Relaxed structures: Sr3IrO6

One point defect at a time was put into Sr3IrO6: O vacancy (site 1 of 3); O vacancy (site 3 of 3); Sr vacancy (8-fold site). The perfect cell has 40 atoms. Its lattice was held, and the atoms relaxed.

A neutral O vacancy (site 1 of 3) in Sr3IrO6 (P21/c), 40-atom cell, spin-polarized, not the ground state, relaxed in r2SCAN:
39
Lattice="5.8155 6.0567 -0.0024 -5.8155 6.0567 0.0024 -5.7514 0 8.341" pbc="T T T"
O 1.246 2.264 0.141
Ir -2.882 3.09 0.073
O 1.845 4.817 0.196
Sr -5.716 6.155 0.226
O -3.919 4.698 0.287
O 1.354 8.017 0.26
O -1.939 8.169 1.309
Sr -0.103 3.375 2.021
O -2.664 3.071 2.064
Sr 2.801 6.44 2.106
Sr 0.403 9.209 2.23
O -0.264 5.915 2.344
O -6.396 5.37 2.396
Sr -2.797 5.815 2.449
O -4.734 7.405 3.327
Sr -2.774 8.979 3.803
O 1.692 4.886 3.889
O 1.109 7.613 4.031
O -4.225 4.826 4.174
Ir -5.814 5.975 4.156
Ir 0.093 5.969 4.244
O -7.422 6.999 4.191
O -0.92 4.327 4.432
O -1.53 7.023 4.56
Sr -2.805 2.901 4.715
O -6.802 4.421 4.827
O -5.371 6.603 5.929
Sr -8.615 5.626 6.085
O 0.502 6.002 6.122
Sr -6.135 2.668 6.38
O -3.057 9.061 6.406
Sr -5.596 9.216 6.4
Sr -2.991 6.25 6.506
O -7.887 7.922 7.081
O -1.424 4.37 7.864
O -7.08 4.215 8.17
Ir -2.876 3.231 8.336
Sr -6.148 6.44 8.314
O -1.735 7.531 8.265

A neutral O vacancy (site 1 of 3) in Sr3IrO6 (P21/c), 40-atom cell, spin-polarized, not the ground state, relaxed in PBEsol:
39
Lattice="5.7779 6.0279 -0.0007 -5.7779 6.0279 0.0007 -5.7117 0 8.2903" pbc="T T T"
Ir 2.859 3.218 -0.001
O 1.229 2.256 0.149
Ir -2.863 3.071 0.072
O 1.844 4.801 0.185
Sr -5.673 6.128 0.213
O -3.89 4.672 0.321
O 1.328 7.987 0.268
O -1.923 8.134 1.307
O -2.623 3.042 2.045
Sr -0.092 3.37 2.019
Sr 2.784 6.411 2.101
Sr 0.394 9.18 2.217
O -0.279 5.872 2.313
O -6.358 5.358 2.368
Sr -2.778 5.799 2.458
O -4.696 7.383 3.322
Sr -2.76 8.935 3.781
O 1.69 4.859 3.85
O 1.101 7.588 3.992
O -4.189 4.796 4.15
Ir -5.776 5.945 4.131
Ir 0.093 5.941 4.214
O -7.39 6.964 4.172
O -0.921 4.298 4.417
O -1.53 6.999 4.54
Sr -2.79 2.884 4.68
O -6.765 4.385 4.791
O -5.334 6.567 5.91
Sr -8.556 5.6 6.026
O 0.516 5.977 6.096
Sr -6.087 2.644 6.326
O -3.054 9.038 6.377
Sr -5.572 9.168 6.356
Sr -2.969 6.204 6.453
O -7.837 7.89 7.035
O -1.389 4.35 7.83
O -7.011 4.177 8.106
O -1.725 7.488 8.185
Sr -6.106 6.403 8.266

A neutral O vacancy (site 3 of 3) in Sr3IrO6 (P21/c), 40-atom cell, spin-polarized, not the ground state, relaxed in r2SCAN:
39
Lattice="5.8155 6.0567 -0.0024 -5.8155 6.0567 0.0024 -5.7514 0 8.341" pbc="T T T"
O 1.353 2.004 0.111
O 1.952 4.68 0.32
O 1.331 7.938 0.34
Sr -0.096 5.974 0.362
O -3.846 4.57 0.615
O -2.266 2.607 1.776
O -2.506 8.886 1.874
Sr 0.162 3.068 1.955
Sr 3.099 6.262 2.009
Sr 0.043 9.515 2.051
O -6.03 6.043 2.236
Sr -3.195 6.417 2.191
O -1.029 5.209 2.715
O 1.456 5.04 3.472
O 0.984 7.884 3.79
Sr -2.791 3.132 4.026
O -4.194 5.065 4.031
Ir 0.025 6.2 3.983
O -4.84 7.787 3.983
Ir -5.819 6.098 4.213
Sr -2.933 9.159 4.226
O -6.827 4.442 4.44
O -7.425 7.128 4.421
O -1.598 7.071 4.501
O 0.805 6.426 5.796
Sr -5.647 2.832 6.176
O -5.552 6.146 6.195
Sr -8.406 5.785 6.281
Sr -3.109 5.905 6.329
O -3.034 3.347 6.403
Sr -5.846 8.584 6.481
O -3.499 9.399 6.548
O -1.836 7.458 7.763
O -7.078 4.04 7.957
O -7.619 7.458 8.002
Sr 0.168 6.037 8.087
O -6.948 10.124 8.159
Ir -2.829 9.041 8.333
Ir -8.593 9.115 8.318

A neutral O vacancy (site 3 of 3) in Sr3IrO6 (P21/c), 40-atom cell, spin-polarized, not the ground state, relaxed in PBEsol:
39
Lattice="5.7779 6.0279 -0.0007 -5.7779 6.0279 0.0007 -5.7117 0 8.2903" pbc="T T T"
O 1.333 1.981 0.12
O 1.928 4.662 0.332
Sr -0.092 5.954 0.34
O 1.316 7.901 0.355
O -3.825 4.561 0.608
O -2.227 2.606 1.769
Sr 0.181 3.087 1.929
O -2.476 8.833 1.873
Sr 3.064 6.254 1.993
Sr 0.046 9.46 2.03
O -6.016 5.978 2.233
Sr -3.171 6.386 2.173
O -1.01 5.202 2.686
O 1.466 5.012 3.456
O 0.983 7.85 3.778
O -4.82 7.743 3.924
Sr -2.772 3.109 4.006
O -4.142 5.036 3.993
Ir 0.028 6.174 3.958
Ir -5.779 6.065 4.189
Sr -2.913 9.113 4.198
O -6.767 4.42 4.449
O -7.399 7.09 4.407
O -1.594 7.053 4.477
O 0.785 6.376 5.773
O -5.49 6.145 6.148
Sr -5.618 2.791 6.156
Sr -8.361 5.755 6.246
Sr -3.07 5.859 6.286
O -3.029 3.33 6.359
Sr -5.816 8.555 6.448
O -3.489 9.355 6.497
O -1.817 7.417 7.707
O -7.02 4.034 7.888
O -7.565 7.411 7.94
Sr 0.163 6.005 8.054
O -6.895 10.079 8.105
Ir -2.808 9.002 8.28
Ir -8.537 9.068 8.267

A neutral Sr vacancy (8-fold site) in Sr3IrO6 (P21/c), 40-atom cell, spin-polarized, not the ground state, relaxed in r2SCAN:
39
Lattice="5.8155 6.0567 -0.0024 -5.8155 6.0567 0.0024 -5.7514 0 8.341" pbc="T T T"
O 1.4 2.04 0.104
O 1.25 7.924 0.104
O -3.993 4.641 0.294
O 2.109 4.738 0.31
Sr -0.088 5.821 0.662
O -2.724 2.804 1.758
O -2.44 8.782 1.805
Sr -3.408 6.411 1.966
Sr 0.16 9.446 1.962
Sr 3.084 6.377 2.105
O -6.002 5.941 2.283
O -1.234 5.481 2.886
O 0.732 7.296 2.913
O 1.419 5.015 3.802
Sr -2.213 3.466 3.993
O -4.348 4.631 4.003
Sr -3.05 9.113 4.072
Ir -5.796 5.924 4.212
Ir 0 6.166 4.244
O -4.487 7.286 4.198
O -7.015 4.466 4.371
O -7.247 7.191 4.43
O -1.32 7.403 4.804
O -0.725 4.833 5.485
O 1.068 6.864 5.697
Sr -5.592 3.13 6.134
O -5.6 5.858 6.168
Sr -8.394 5.758 6.253
Sr -3.089 6.012 6.268
O -3.447 9.244 6.437
O -3.021 3.338 6.454
Sr -5.891 8.52 6.469
Sr 0.045 6.047 7.811
O -7.224 4.045 7.911
O -7.629 7.382 7.978
O -1.916 7.432 7.95
O -6.928 10.005 8.226
Ir -2.928 9.044 8.259
Ir -8.592 9.091 8.313

A neutral Sr vacancy (8-fold site) in Sr3IrO6 (P21/c), 40-atom cell, spin-polarized, not the ground state, relaxed in PBEsol (doubtful):
39
Lattice="5.7779 6.0279 -0.0007 -5.7779 6.0279 0.0007 -5.7117 0 8.2903" pbc="T T T"
O 1.375 2.023 0.095
O 1.211 7.888 0.125
O -3.962 4.622 0.303
O 2.097 4.703 0.323
Sr -0.092 5.785 0.631
O -2.692 2.779 1.753
O -2.412 8.72 1.802
Sr -3.39 6.387 1.974
Sr 0.149 9.409 1.952
Sr 3.049 6.361 2.125
O -5.97 5.916 2.253
O -1.204 5.46 2.853
O 0.746 7.315 2.957
O 1.444 5.015 3.765
Sr -2.189 3.448 3.955
O -4.279 4.64 3.969
Sr -3.031 9.078 4.043
Ir -5.753 5.894 4.188
Ir 0.005 6.141 4.233
O -4.468 7.281 4.177
O -6.951 4.418 4.341
O -7.217 7.149 4.402
O -1.331 7.364 4.78
O -0.707 4.795 5.438
O 1.059 6.812 5.704
Sr -5.547 3.104 6.096
O -5.559 5.825 6.145
Sr -8.331 5.714 6.207
Sr -3.067 5.962 6.197
O -3.007 3.325 6.388
Sr -5.854 8.472 6.423
O -3.451 9.222 6.388
O -7.162 4.019 7.85
Sr 0.039 6.024 7.799
O -7.581 7.344 7.915
O -1.927 7.391 7.872
Ir -2.922 9 8.203
O -6.865 9.953 8.162
Ir -8.532 9.042 8.257
